Crystal record: InSbSe2 (C2/c)

InSbSe2 was modelled from InBiS2 (C2/c) by replacing S by Se, then replacing Bi by Sb.

VASP relaxed the cell in r2SCAN, with PBE PAW potentials (Se, In_d, Sb), a 450 eV cutoff, Gaussian smearing of 0.1 eV. A copy was also relaxed with PBEsol (VASP) and the machine-learned potential MACE-MPA-0.

Computing times, on virtual CPUs of a shared Intel Xeon server
Method | k-points | One run
r2SCAN (VASP) | 10×6×10 | not given
r2SCAN (GPAW) | 10×6×10 | 22 min on 8 CPUs
PBEsol (VASP) | 10×6×10 | not given
HSE06 (VASP) | 8×6×8 | not given
MACE-MPA-0 | n/a | under 1 s on 1 CPU
One run is the wall time to compute the 8-atom cell from scratch, at fixed geometry with those k-points, plus any analysis of its bands, orbitals and charges, which differs between methods. HSE06 (VASP) takes its exact exchange from every second k-point along each axis.

A machine-learned potential finds that this structure, once disturbed, distorts and gains at least 119 meV per atom. The density of states is a broadened average over interpolated bands, and can be 20% or more from the value at the Fermi level itself.

The crystal is monoclinic (C2/c). Its primitive cell in POSCAR format:
InSbSe2
1.0
0 3.8186 0
-1.7613 0 6.5724
8.7968 -1.9093 0.046
Se In Sb
4 2 2
Direct
0.3881 0.1078 0.3151
0.6119 0.8922 0.6849
0.073 0.3922 0.6849
0.927 0.6078 0.3151
0.5 0.5 0.5
0 0 0.5
0 0.5 0
0 0 0

Property | Method and value
Formation energy (eV/atom) | r2SCAN gives −0.330, PBEsol gives −0.230, MACE-MPA-0 gives −0.228
Volume per atom (Å³) | r2SCAN gives 27.64, PBEsol gives 26.86, MACE-MPA-0 gives 28.57
Bulk modulus (GPa) | MACE-MPA-0 gives 46
Density of states at E_F (states/eV per atom) | r2SCAN gives 0.20, PBEsol gives 0.21

It has no band gap in r2SCAN, and the states at the Fermi level are mainly Sb p. It has none in HSE06 either.

At 0 K, MACE-MPA-0 finds it unstable, with imaginary vibration at the zone centre (down to 132i cm⁻¹).